Relaxed structures: PbIn2ZrO6

Hydrostatic pressure was applied to PbIn2ZrO6. The atoms and the lattice relaxed at each pressure.

PbIn2ZrO6 (R32), unstable to distortion according to a learned potential, relaxed in PBE (GPAW):
{"group": "R32", "cell": {"a": 5.832, "c": 14.213}, "sites": [["In", "6c", 0, 0, 0.2509], ["O", "9d", 0, 0.4081, 0], ["O", "9e", 0, 0.6576, 0.5], ["Pb", "3a", 0, 0, 0], ["Zr", "3b", 0, 0, 0.5]]}

PbIn2ZrO6 (R32), at 1.5 GPa, relaxed in r2SCAN (VASP):
{"group": "R32", "cell": {"a": 5.781, "c": 13.922}, "sites": [["In", "6c", 0, 0, 0.2499], ["O", "9d", 0, 0.4102, 0], ["O", "9e", 0, 0.6538, 0.5], ["Pb", "3a", 0, 0, 0], ["Zr", "3b", 0, 0, 0.5]]}

PbIn2ZrO6 (R32), at 1.5 GPa, relaxed in PBE (GPAW):
{"group": "R32", "cell": {"a": 5.817, "c": 14.101}, "sites": [["In", "6c", 0, 0, 0.2505], ["O", "9d", 0, 0.4082, 0], ["O", "9e", 0, 0.6569, 0.5], ["Pb", "3a", 0, 0, 0], ["Zr", "3b", 0, 0, 0.5]]}

PbIn2ZrO6 (R32), at 3 GPa, relaxed in r2SCAN (VASP):
{"group": "R32", "cell": {"a": 5.77, "c": 13.831}, "sites": [["In", "6c", 0, 0, 0.2496], ["O", "9d", 0, 0.4102, 0], ["O", "9e", 0, 0.6533, 0.5], ["Pb", "3a", 0, 0, 0], ["Zr", "3b", 0, 0, 0.5]]}

PbIn2ZrO6 (R32), at 3 GPa, relaxed in PBE (GPAW):
{"group": "R32", "cell": {"a": 5.804, "c": 13.996}, "sites": [["In", "6c", 0, 0, 0.2501], ["O", "9d", 0, 0.4083, 0], ["O", "9e", 0, 0.6563, 0.5], ["Pb", "3a", 0, 0, 0], ["Zr", "3b", 0, 0, 0.5]]}

PbIn2ZrO6 (R32), at 4.5 GPa, relaxed in r2SCAN (VASP):
{"group": "R32", "cell": {"a": 5.759, "c": 13.746}, "sites": [["In", "6c", 0, 0, 0.2493], ["O", "9d", 0, 0.4102, 0], ["O", "9e", 0, 0.6529, 0.5], ["Pb", "3a", 0, 0, 0], ["Zr", "3b", 0, 0, 0.5]]}

PbIn2ZrO6 (R32), at 4.5 GPa, relaxed in PBE (GPAW):
{"group": "R32", "cell": {"a": 5.791, "c": 13.897}, "sites": [["In", "6c", 0, 0, 0.2497], ["O", "9d", 0, 0.4083, 0], ["O", "9e", 0, 0.6558, 0.5], ["Pb", "3a", 0, 0, 0], ["Zr", "3b", 0, 0, 0.5]]}
